Relaxed structures: Ga4SeS3

Sheets with different numbers of (100) layers were taken from layered Ga4SeS3, stacked as in the bulk. Indices refer to the conventional cell of the ordered crystal (Cm). On the hexagonal axes of the simpler crystal in which S and Se aren't told apart, (100) is of the type {0001}. Each sheet stands free in vacuum, and its atoms and in-plane lattice relaxed.

Ga4SeS3 (Cm), relaxed in PBEsol+D3 (SIESTA):
{"group": "Cm", "cell": {"a": 15.449, "b": 3.629, "c": 6.281, "beta": 97.72}, "sites": [["Ga", "2a", 0.08, 0.5, 0.5278], ["Ga", "2a", 0.081, 0, 0.0258], ["Ga", "2a", 0.4215, 0, 0.4796], ["Ga", "2a", 0.4227, 0.5, 0.9685], ["S", "2a", 0.1504, 0, 0.3839], ["S", "2a", 0.1519, 0.5, 0.8831], ["S", "2a", 0.3502, 0.5, 0.6174], ["Se", "2a", 0.3423, 0, 0.1139]]}

A sheet of Ga4SeS3 (Cm), 1 layer, relaxed in PBEsol+D3 (SIESTA):
8
Lattice="6.2706 0 0 0 3.6234 0 0 0 17.7609" pbc="T T F"
Se 1.042 1.812 6.495
S 4.181 0 6.655
Ga 6.244 0 7.748
Ga 3.159 1.812 7.742
Ga 6.27 0 10.174
Ga 3.138 1.812 10.17
S 2.092 0 11.255
S 5.227 1.812 11.265

A sheet of Ga4SeS3 (Cm), 2 layers, relaxed in PBEsol+D3 (SIESTA):
16
Lattice="6.2759 0 0 0 3.6261 0 0 0 25.5407" pbc="T T F"
Se 1.042 1.813 6.55
S 4.184 3.626 6.722
Ga 3.157 1.813 7.803
Ga 6.254 3.626 7.806
Ga 3.135 1.813 10.229
Ga 0.004 3.626 10.231
S 5.229 1.813 11.309
S 2.096 3.626 11.316
Se 0 3.626 14.248
S 3.145 1.813 14.356
Ga 5.191 1.813 15.48
Ga 2.136 3.626 15.455
Ga 5.222 1.813 17.904
Ga 2.112 3.626 17.883
S 1.054 1.813 18.956
S 4.188 3.626 19.001
